Relaxed structures: MgCO3

In MgCO3, every C atom was replaced by Si or Ge. Each began in the structure of MgCO3, and the atoms and the lattice relaxed within its symmetry.

MgCO3 (R-3c), relaxed in PBE (CP2K):
{"group": "R-3c", "cell": {"a": 4.721, "c": 15.365}, "sites": [["C", "6a", 0, 0, 0.25], ["Mg", "6b", 0, 0, 0], ["O", "18e", 0, 0.2761, 0.25]]}

MgSiO3 (R-3c), relaxed in PBE (CP2K):
{"group": "R-3c", "cell": {"a": 5.072, "c": 14.947}, "sites": [["Mg", "6b", 0, 0, 0], ["O", "18e", 0, 0.314, 0.75], ["Si", "6a", 0, 0, 0.25]]}

MgGeO3 (R-3c), relaxed in PBE (CP2K):
{"group": "R-3c", "cell": {"a": 5.221, "c": 14.745}, "sites": [["Ge", "6a", 0, 0, 0.25], ["Mg", "6b", 0, 0, 0], ["O", "18e", 0, 0.3323, 0.25]]}
